Crystal record: Hf2S2TeSe (Imm2)

This crystal was built from ReSTe (F-43m) by making a 1 + 1 superlattice of Te and Se (001) planes, then replacing Re by Hf.

How was it computed?
VASP relaxed the cell in r2SCAN, with PBE PAW potentials (S, Se, Te, Hf_pv), a 450 eV cutoff, Gaussian smearing of 0.1 eV. A copy was also relaxed with PBEsol (VASP) and the machine-learned potential PET-MAD-S 1.6.

Computing times, on virtual CPUs of a shared Intel Xeon server
Method | k-points | One run
r2SCAN (VASP) | 7×7×7 | not given
r2SCAN (GPAW) | 7×7×7 | 7.3 min on 8 CPUs
PBEsol (VASP) | 7×7×7 | not given
HSE06 (VASP) | 6×6×6 | not given
PET-MAD-S 1.6 | n/a | under 1 s on 1 CPU
One run is the wall time to compute the 12-atom cell from scratch, at fixed geometry with those k-points, plus any analysis of its bands, orbitals and charges, which differs between methods. HSE06 (VASP) takes its exact exchange from every second k-point along each axis.

The formation energy's elemental references include the S8 molecule. The density of states is a broadened average over interpolated bands, and can be 20% or more from the value at the Fermi level itself.

What does the calculation predict?
Property | r2SCAN | PBEsol | PET-MAD-S 1.6
Formation energy (eV/atom) | −1.519 | −1.305 | −1.535
Volume per atom (Å³) | 26.20 | 24.92 | 26.09
Bulk modulus (GPa) | n/a | n/a | 42
Density of states within 0.4 eV of E_F (states/eV per atom) | 0.07 | 0.15 | n/a

It has no band gap in r2SCAN, and the states at the Fermi level are mainly Hf d and Te p.

What is known of its stability?
At 0 K, PET-MAD-S 1.6 finds no imaginary vibration at the zone centre.

Where are the atoms?
{"space_group": "Imm2 (No. 44)", "abc_angstrom": [7.603, 7.745, 10.677], "angles": [90, 90, 90], "sites": [["S", "4d", 0, 0.2259, 0.1143], ["S", "4c", 0.2332, 0, 0.8793], ["Se", "4d", 0, 0.2612, 0.6263], ["Te", "4c", 0.2347, 0, 0.3875], ["Hf", "4d", 0, 0.2353, 0.8749], ["Hf", "4c", 0.2437, 0, 0.1176]]}